Trigonal Pb6SnSTe6 from first principles

Pb6SnSTe6 was modelled from Pb6CdSTe6 (R3m; itself made from PbTe by substitution) by replacing Cd by Sn.

How was it computed?
r2SCAN: meta-GGA DFT (VASP), gave the structure
HSE06: hybrid DFT (VASP), at the r2SCAN geometry
PBEsol: plane-wave DFT (VASP), relaxed for itself

Computing times, on virtual CPUs of a shared Intel Xeon server
Method | k-points | One run
r2SCAN (VASP) | 7×7×7 | 8.5 min on 16 CPUs
PBEsol (VASP) | 7×7×7 | 4.6 min on 16 CPUs
HSE06 (VASP) | 4×4×4 | 58 min on 16 CPUs
One run is the wall time to compute the 14-atom cell from scratch, at fixed geometry with those k-points, plus any analysis of its bands, orbitals and charges, which differs between methods.

Spin-orbit coupling is left out of the properties listed below, though the crystal holds Pb and Te. The formation energy's elemental references include the S8 molecule.

Where are the atoms?
The crystal is trigonal (R3m). Its primitive cell in extended XYZ format, in Å:
14
Lattice="-2.2736 3.9381 0 2.2736 3.9381 0 0 -2.6254 -25.981" pbc="T T T"
S 0 5.251 -3.732
Sn 0 2.625 -12.894
Te 0 0 -0.248
Te 0 0 -22.386
Te 0 2.625 -18.546
Te 0 5.251 -14.697
Te 0 0 -11.075
Te 0 2.625 -7.222
Pb 0 2.625 -24.321
Pb 0 5.251 -20.48
Pb 0 0 -16.639
Pb 0 5.251 -9.15
Pb 0 0 -5.298
Pb 0 2.625 -2.189

What does the calculation predict?
Property | Method and value
Band gap (eV) | r2SCAN gives 0.75, HSE06 gives 0.87, PBEsol gives 0.38
Formation energy (eV/atom) | r2SCAN gives −0.489, PBEsol gives −0.379
Volume per atom (Å³) | r2SCAN gives 33.23, PBEsol gives 31.87
Harmonic-mean hole mass (m_e) | r2SCAN gives 0.16, PBEsol gives 0.11

In r2SCAN the gap is nearly direct; the valence edge is mainly Te p and Pb s; the conduction edge is mainly Pb p and Te s. The tight-binding model GFN1-xTB disagrees on the volume per atom, giving 28.28 Å³.

What is known of its stability?
At 0 K, the machine-learned potential PET-OMAD-S finds no imaginary vibration in a supercell of 56 atoms.